Relaxed structures: Al8PAs5Sb2

In Al8PAs5Sb2, one Al atom in 24 (site 3 of 8) was replaced by Mg or Zn. All runs used one cell of 48 atoms, in which the atoms and the lattice relaxed.

Al8PAs5Sb2 (Cm), relaxed in r2SCAN:
{"group": "Cm", "cell": {"a": 7.071, "b": 4.082, "c": 26.844, "beta": 95.03}, "sites": [["Al", "2a", 0.0036, 0, 0.0108], ["Al", "2a", 0.1241, 0.5, 0.8722], ["Al", "2a", 0.1252, 0, 0.3756], ["Al", "2a", 0.2503, 0, 0.7509], ["Al", "2a", 0.2513, 0.5, 0.254], ["Al", "2a", 0.3707, 0.5, 0.6123], ["Al", "2a", 0.3775, 0, 0.1324], ["Al", "2a", 0.4969, 0, 0.4908], ["As", "2a", 0.0934, 0.5, 0.7803], ["As", "2a", 0.0945, 0, 0.2835], ["As", "2a", 0.2207, 0.5, 0.1619], ["As", "2a", 0.3401, 0.5, 0.5204], ["As", "2a", 0.3468, 0, 0.0403], ["P", "2a", 0.4673, 0, 0.4019], ["Sb", "2a", 0.2172, 0, 0.6515], ["Sb", "2a", 0.4705, 0.5, 0.9114]]}

Al8PAs5Sb2 (Cm), relaxed in PBEsol:
{"group": "Cm", "cell": {"a": 7.059, "b": 4.076, "c": 26.801, "beta": 95.02}, "sites": [["Al", "2a", 0.0031, 0.5, 0.5093], ["Al", "2a", 0.1225, 0.5, 0.8676], ["Al", "2a", 0.1293, 0, 0.3879], ["Al", "2a", 0.2486, 0, 0.7459], ["Al", "2a", 0.2497, 0.5, 0.2492], ["Al", "2a", 0.3747, 0.5, 0.6242], ["Al", "2a", 0.3759, 0, 0.1278], ["Al", "2a", 0.4964, 0.5, 0.9892], ["As", "2a", 0.1532, 0.5, 0.9597], ["As", "2a", 0.16, 0, 0.4798], ["As", "2a", 0.2793, 0, 0.838], ["As", "2a", 0.4055, 0.5, 0.7164], ["As", "2a", 0.4066, 0, 0.2198], ["P", "2a", 0.0327, 0.5, 0.5982], ["Sb", "2a", 0.0295, 0, 0.0884], ["Sb", "2a", 0.2828, 0.5, 0.3484]]}

Mg substituting for Al (site 3 of 8) in Al8PAs5Sb2 (Cm), 1 in 24, relaxed in r2SCAN:
48
Lattice="6.1114 -3.5284 0.0024 0.0043 7.0643 -0.0012 -2.0293 1.1716 26.9459" pbc="T T T"
Al 4.083 0.007 0.326
Al 2.032 3.538 0.326
Al 0.004 7.056 0.324
As 2.05 -1.169 1.081
As 0.001 2.34 1.08
As 4.065 2.365 1.081
Al 0.002 2.361 3.582
Al 4.084 2.354 3.583
Al 2.037 5.885 3.582
As 0.005 4.709 4.261
As 4.076 -2.353 4.379
As 2.04 1.178 4.378
Mg 0.004 4.709 6.844
Al 4.075 -2.353 6.884
Al 2.039 1.178 6.883
As 3.999 -0.046 7.682
As 0.003 0.09 7.68
As 2.123 3.485 7.681
Al 0.004 0.024 10.107
Al 4.057 -0.012 10.108
Al 2.065 3.519 10.107
P 4.095 2.347 10.852
P 0.005 2.368 10.852
P 2.032 5.878 10.852
Al 0.005 2.36 13.201
Al 4.088 2.351 13.201
Al 2.039 5.882 13.201
As 4.079 -2.355 14.019
As 2.044 1.176 14.018
As 0.008 4.707 14.036
Al 4.077 -2.354 16.45
Al 2.042 1.177 16.449
Al 0.005 4.708 16.462
Sb 0.006 0.001 17.565
Sb 4.078 -0.003 17.566
Sb 2.048 3.529 17.565
Al 0.008 -0.001 20.224
Al 4.081 -0.003 20.226
Al 2.046 3.53 20.224
As 0.008 2.352 21.017
As 4.085 2.353 21.009
As 2.047 5.884 21.017
Al 2.042 -1.18 23.477
Al 0.007 2.352 23.476
Al 4.083 2.354 23.464
Sb 2.051 1.176 24.574
Sb 0.007 4.707 24.574
Sb 4.087 4.702 24.574

Mg substituting for Al (site 3 of 8) in Al8PAs5Sb2 (Cm), 1 in 24, relaxed in PBEsol:
48
Lattice="6.1022 -3.5231 0.0016 0.0016 7.0489 -0.0008 -2.0287 1.1713 26.913" pbc="T T T"
Al 4.077 0.007 0.328
Al 2.025 3.531 0.328
Al 0.001 7.039 0.326
As 2.048 -1.166 1.085
As 0 2.333 1.084
As 4.054 2.359 1.085
Al 4.073 2.349 3.581
Al 0.001 2.353 3.581
Al 2.032 5.873 3.581
As 0.002 4.699 4.258
As 4.069 -2.349 4.379
As 2.035 1.175 4.379
Mg 0.002 4.699 6.838
Al 4.069 -2.349 6.881
Al 2.036 1.175 6.88
As 3.993 -0.045 7.671
As 0.002 0.089 7.67
As 2.114 3.479 7.671
Al 0.003 0.025 10.097
Al 4.049 -0.014 10.097
Al 2.06 3.51 10.097
P 4.087 2.34 10.831
P 0.003 2.365 10.83
P 2.024 5.864 10.83
Al 4.08 2.344 13.178
Al 0.004 2.356 13.178
Al 2.032 5.868 13.178
As 4.072 -2.351 13.991
As 2.038 1.173 13.99
As 0.004 4.697 14.013
Al 2.038 1.174 16.421
Al 0.003 4.698 16.439
Al 4.073 4.698 16.421
Sb 0.005 0.003 17.545
Sb 4.068 -0.005 17.546
Sb 2.042 3.521 17.545
Al 0.006 0 20.198
Al 4.072 -0.005 20.199
Al 2.039 3.523 20.198
As 0.005 2.348 20.992
As 4.075 2.347 20.979
As 2.039 5.871 20.992
Al 0.005 2.348 23.449
Al 4.074 2.348 23.432
Al 2.037 -1.177 23.45
Sb 2.045 1.176 24.552
Sb 0 4.7 24.553
Sb 4.074 4.691 24.552

Zn substituting for Al (site 3 of 8) in Al8PAs5Sb2 (Cm), 1 in 24, relaxed in r2SCAN:
48
Lattice="6.0969 -3.52 0.0024 0.0042 7.0473 -0.0012 -2.0245 1.1688 26.8835" pbc="T T T"
Al 4.069 0.005 0.343
Al 2.031 3.527 0.343
Al 0.004 7.044 0.341
As 2.037 -1.171 1.106
As 0.002 2.343 1.105
As 4.063 2.354 1.106
Al 4.086 2.341 3.604
Al 0.002 2.369 3.603
Al 2.02 5.863 3.603
As 4.066 -2.348 4.372
As 2.035 1.175 4.371
As 0.005 4.697 4.369
Zn 0.003 4.698 6.838
Al 4.065 -2.347 6.859
Al 2.034 1.176 6.858
As 0.003 0 7.622
As 4.068 0 7.623
As 2.039 3.522 7.622
Al 0.004 0.007 10.056
Al 4.062 -0.004 10.057
Al 2.046 3.518 10.056
P 4.077 2.346 10.8
P 0.005 2.353 10.799
P 2.035 5.869 10.799
Al 0.005 2.35 13.15
Al 4.074 2.348 13.151
Al 2.038 5.87 13.15
As 4.07 -2.35 13.974
As 2.039 1.173 13.973
As 0.008 4.695 13.98
Al 4.067 -2.348 16.405
Al 2.037 1.174 16.404
Al 0.005 4.697 16.409
Sb 0.006 -0.002 17.519
Sb 4.07 -0.002 17.52
Sb 2.042 3.521 17.519
Al 0.007 -0.003 20.178
Al 4.072 -0.002 20.179
Al 2.041 3.521 20.178
As 2.039 -1.177 20.974
As 0.008 2.346 20.973
As 4.074 2.347 20.97
Al 2.038 -1.177 23.432
Al 0.007 2.346 23.43
Al 4.073 2.348 23.426
Sb 2.044 1.172 24.532
Sb 0.009 4.694 24.532
Sb 4.077 4.694 24.532

Zn substituting for Al (site 3 of 8) in Al8PAs5Sb2 (Cm), 1 in 24, relaxed in PBEsol:
48
Lattice="6.0866 -3.5141 0.0016 0.0014 7.0305 -0.0008 -2.0237 1.1684 26.8491" pbc="T T T"
Al 4.061 0.003 0.348
Al 2.025 3.518 0.347
Al 0 7.027 0.346
As 2.033 -1.168 1.113
As 0 2.338 1.112
As 4.053 2.348 1.113
Al 4.077 2.334 3.607
Al 0.001 2.364 3.606
Al 2.012 5.849 3.606
As 4.058 -2.343 4.373
As 2.03 1.172 4.373
As 0.001 4.687 4.382
Zn 0.002 4.687 6.837
Al 4.058 -2.343 6.859
Al 2.03 1.172 6.858
As 4.069 0.005 7.607
As 2.022 3.52 7.606
As 0.003 7.019 7.605
Al 0.003 0.008 10.04
Al 4.053 -0.006 10.041
Al 2.041 3.509 10.041
P 0.003 2.348 10.774
P 4.067 2.339 10.775
P 2.027 5.854 10.774
Al 0.004 2.345 13.123
Al 4.065 2.341 13.123
Al 2.031 5.856 13.123
As 4.061 -2.345 13.944
As 2.033 1.17 13.943
As 0.004 4.685 13.952
Al 4.061 -2.345 16.374
Al 2.033 1.17 16.374
Al 0.004 4.685 16.38
Sb 0.004 0 17.498
Sb 4.06 -0.003 17.498
Sb 2.035 3.513 17.498
Al 0.005 -0.001 20.15
Al 2.034 3.513 20.15
Al 4.062 -0.003 20.15
As 2.033 -1.174 20.946
As 0.005 2.342 20.945
As 4.063 2.342 20.941
Al 2.032 -1.174 23.402
Al 0.004 2.342 23.401
Al 4.063 2.342 23.396
Sb 2.036 1.171 24.511
Sb 0.003 4.686 24.511
Sb 4.063 4.683 24.511
